Trigonal Cd3ZnSe4 from first principles

This crystal was derived from Pb3HgSe4 (R-3m; itself made from Pb3CdSe4 by substitution) by replacing Pb by Cd, then replacing Hg by Zn.

Method
Our DFT code relaxed the cell in r2SCAN, with our DFT code's soft PAW datasets, plane waves to 500 eV, Gaussian smearing of 0.1 eV. That geometry also served for AM05 (VASP). A copy was also relaxed with PBEsol (our DFT code) and the machine-learned potential PET-OMat-S.

Computing times, on virtual CPUs of a shared Intel Xeon (Granite Rapids) server
Method | k-points | One run
r2SCAN (our DFT code) | 11×11×11 | 4 min on 2 CPUs
r2SCAN (VASP) | 11×11×11 | not given
PBEsol (our DFT code) | 11×11×11 | 2.7 min on 2 CPUs
AM05 (VASP) | 11×11×11 | not given
PET-OMat-S | n/a | under 1 s on 1 CPU
One run is the wall time to compute the 8-atom cell from scratch, at fixed geometry with those k-points, plus any analysis of its bands, orbitals and charges, which differs between methods.

A machine-learned potential finds that this structure, once disturbed, distorts and gains at least 64 meV per atom. The density of states is a broadened average over interpolated bands, and can be 20% or more from the value at the Fermi level itself.

Structure
The crystal is trigonal (R-3m). Its primitive cell in extended XYZ format, in Å:
8
Lattice="-3.9495 0 0 1.9747 -3.4204 0 1.9747 1.1401 12.9741" pbc="T T T"
Se 0 -2.28 8.153
Se 1.975 -1.14 11.517
Se -1.975 -1.14 1.458
Se 0 0 4.821
Zn 0 0 0
Cd 0 -2.28 3.155
Cd 1.975 -1.14 6.487
Cd 0 0 9.819

Properties
Method | Formation energy (eV/atom) | Volume per atom (Å³) | Density of states at E_F (states/eV per atom)
r2SCAN | −0.615 | 21.91 | 0.21
PBEsol | −0.450 | 21.26 | 0.32
PET-OMat-S | −0.453 | 22.65 | n/a
AM05 | n/a | n/a | 0.33

It has no band gap in r2SCAN, and the states at the Fermi level are mainly Se p.

Stability
At 0 K, PET-OMat-S finds it unstable, with imaginary vibration at the zone centre (down to 52i cm⁻¹).